Relaxed structures: RuCoSi4

In RuCoSi4, every Ru atom was replaced by V, Ir or Pt. Each began in the structure of RuCoSi4, and the atoms and the lattice relaxed within its symmetry.

IrCoSi4 (R-3m), relaxed in PBEsol (VASP):
{"group": "R-3m", "cell": {"a": 3.845, "c": 19.456}, "sites": [["Co", "3b", 0, 0, 0.5], ["Ir", "3a", 0, 0, 0], ["Si", "6c", 0, 0, 0.1289], ["Si", "6c", 0, 0, 0.3841]]}

PtCoSi4 (R-3m), relaxed in PBEsol (VASP):
{"group": "R-3m", "cell": {"a": 3.87, "c": 19.58}, "sites": [["Co", "3b", 0, 0, 0.5], ["Pt", "3a", 0, 0, 0], ["Si", "6c", 0, 0, 0.1305], ["Si", "6c", 0, 0, 0.3846]]}
